Computed properties of CaSc2Pt3 (P4/mmm)

The starting structure is a calculated one from the Alexandria database (agm003436118).

We optimised the atoms and lattice with plane-wave r2SCAN in our DFT code, keeping the symmetry. We then ran the hybrid HSE06 (our DFT code) on the result. For comparison we relaxed it with PBEsol (our DFT code) and the machine-learned potential PET-MAD-S 1.6.

Computing times, on virtual CPUs of a shared AMD EPYC server
Method | k-points | One run
r2SCAN (our DFT code) | 11×11×4 | 44 s on 1 CPU
r2SCAN (VASP) | 11×11×4 | not given
PBEsol (our DFT code) | 11×11×4 | 31 s on 1 CPU
MS-B86bl (VASP) | 11×11×4 | not given
r2SCAN+SOC (our DFT code) | 11×11×4 | 1.7 min on 1 CPU
HISS (our DFT code) | 10×10×4 | 63 s on 6 CPUs
HSE06 (our DFT code) | 10×10×4 | 56 s on 6 CPUs
PET-MAD-S 1.6 | n/a | under 1 s on 1 CPU
One run is the wall time to compute the 6-atom cell from scratch, at fixed geometry with those k-points, plus any analysis of its bands, orbitals and charges, which differs between methods.

HSE06 tends to make a metal's bands too wide and its moments too large, so a GGA is often nearer to measurement. The density of states is a broadened average over interpolated bands, and can be 20% or more from the value at the Fermi level itself.

data_CaSc2Pt3
_symmetry_space_group_name_H-M 'P4/mmm'
_symmetry_Int_Tables_number 123
_cell_length_a 3.316
_cell_length_b 3.316
_cell_length_c 10.282
_cell_angle_alpha 90
_cell_angle_beta 90
_cell_angle_gamma 90
loop_
_atom_site_label
_atom_site_fract_x
_atom_site_fract_y
_atom_site_fract_z
Ca1 0 0 0
Sc1 0 0 0.3394
Pt1 0.5 0.5 0.5
Pt2 0.5 0.5 0.1992

Property | Method and value
Formation energy (eV/atom) | r2SCAN gives −1.227, PBEsol gives −1.108, PET-MAD-S 1.6 gives −1.236
Volume per atom (Å³) | r2SCAN gives 18.85, PBEsol gives 18.41, PET-MAD-S 1.6 gives 18.89
Bulk modulus (GPa) | PBEsol gives 112, PET-MAD-S 1.6 gives 90
Density of states at E_F (states/eV per atom) | r2SCAN gives 0.52, HSE06 gives 0.45, PBEsol gives 0.54

It has no band gap in r2SCAN. It has none in HISS or HSE06 either.

At 0 K, PBEsol finds no imaginary vibration at the zone centre.